Relaxed structures: ScCo3B2

In ScCo3B2, one Sc atom in 6 was replaced by Mg, Hf or Ta. All runs used one cell of 36 atoms, in which the atoms and the lattice relaxed.

ScCo3B2 (P6/mmm), relaxed in r2SCAN (VASP):
{"group": "P6/mmm", "cell": {"a": 4.886, "c": 2.913}, "sites": [["B", "2c", "1/3", "2/3", 0], ["Co", "3g", 0, 0.5, 0.5], ["Sc", "1a", 0, 0, 0]]}

Mg substituting for Sc in ScCo3B2 (P6/mmm), 1 in 6, relaxed in r2SCAN (VASP):
{"group": "R-3m", "cell": {"a": 8.482, "c": 17.374}, "sites": [["B", "18f", 0, 0.3368, 0], ["B", "18g", 0, 0.3341, 0.5], ["Co", "18h", 0.0003, 0.5001, 0.2509], ["Co", "18h", 0.0004, 0.5002, 0.9156], ["Co", "18h", 0.0007, 0.5003, 0.4156], ["Mg", "3a", 0, 0, 0], ["Sc", "3b", 0, 0, 0.5], ["Sc", "6c", 0, 0, 0.1651], ["Sc", "6c", 0, 0, 0.333]]}

Mg substituting for Sc in ScCo3B2 (P6/mmm), 1 in 6, relaxed in PBEsol (VASP):
{"group": "R-3m", "cell": {"a": 8.382, "c": 17.586}, "sites": [["B", "18f", 0, 0.3422, 0], ["B", "18g", 0, 0.3384, 0.5], ["Co", "18h", 0.0004, 0.5002, 0.251], ["Co", "18h", 0.0009, 0.5004, 0.9136], ["Co", "18h", 0.001, 0.5005, 0.4136], ["Mg", "3a", 0, 0, 0], ["Sc", "3b", 0, 0, 0.5], ["Sc", "6c", 0, 0, 0.1648], ["Sc", "6c", 0, 0, 0.3332]]}

Hf substituting for Sc in ScCo3B2 (P6/mmm), 1 in 6, relaxed in r2SCAN (VASP):
{"group": "R-3m", "cell": {"a": 8.428, "c": 17.61}, "sites": [["B", "18f", 0, 0.3329, 0], ["B", "18g", 0, 0.333, 0.5], ["Co", "18h", 0, 0.5, 0.917], ["Co", "18h", 0.0021, 0.501, 0.5833], ["Co", "18h", 0.0021, 0.5011, 0.7502], ["Hf", "3a", 0, 0, 0], ["Sc", "3b", 0, 0, 0.5], ["Sc", "6c", 0, 0, 0.1681], ["Sc", "6c", 0, 0, 0.3338]]}

Hf substituting for Sc in ScCo3B2 (P6/mmm), 1 in 6, relaxed in PBEsol (VASP):
{"group": "R-3m", "cell": {"a": 8.347, "c": 17.745}, "sites": [["B", "18f", 0, 0.3329, 0], ["B", "18g", 0, 0.3328, 0.5], ["Co", "18h", 0, 0.5, 0.083], ["Co", "18h", 0.0018, 0.5009, 0.7501], ["Co", "18h", 0.0019, 0.5009, 0.5832], ["Hf", "3a", 0, 0, 0], ["Sc", "3b", 0, 0, 0.5], ["Sc", "6c", 0, 0, 0.1681], ["Sc", "6c", 0, 0, 0.3337]]}

Ta substituting for Sc in ScCo3B2 (P6/mmm), 1 in 6, relaxed in r2SCAN (VASP):
{"group": "R-3m", "cell": {"a": 8.39, "c": 17.677}, "sites": [["B", "18f", 0, 0.3338, 0], ["B", "18g", 0, 0.3334, 0.5], ["Co", "18h", 0.0003, 0.5001, 0.9167], ["Co", "18h", 0.0047, 0.5024, 0.5841], ["Co", "18h", 0.005, 0.5025, 0.7496], ["Sc", "3b", 0, 0, 0.5], ["Sc", "6c", 0, 0, 0.168], ["Sc", "6c", 0, 0, 0.3338], ["Ta", "3a", 0, 0, 0]]}

Ta substituting for Sc in ScCo3B2 (P6/mmm), 1 in 6, relaxed in PBEsol (VASP):
{"group": "R-3m", "cell": {"a": 8.317, "c": 17.777}, "sites": [["B", "18f", 0, 0.334, 0], ["B", "18g", 0, 0.3336, 0.5], ["Co", "18h", 0.0002, 0.5001, 0.9166], ["Co", "18h", 0.0045, 0.5023, 0.5842], ["Co", "18h", 0.0048, 0.5024, 0.7495], ["Sc", "3b", 0, 0, 0.5], ["Sc", "6c", 0, 0, 0.168], ["Sc", "6c", 0, 0, 0.3338], ["Ta", "3a", 0, 0, 0]]}
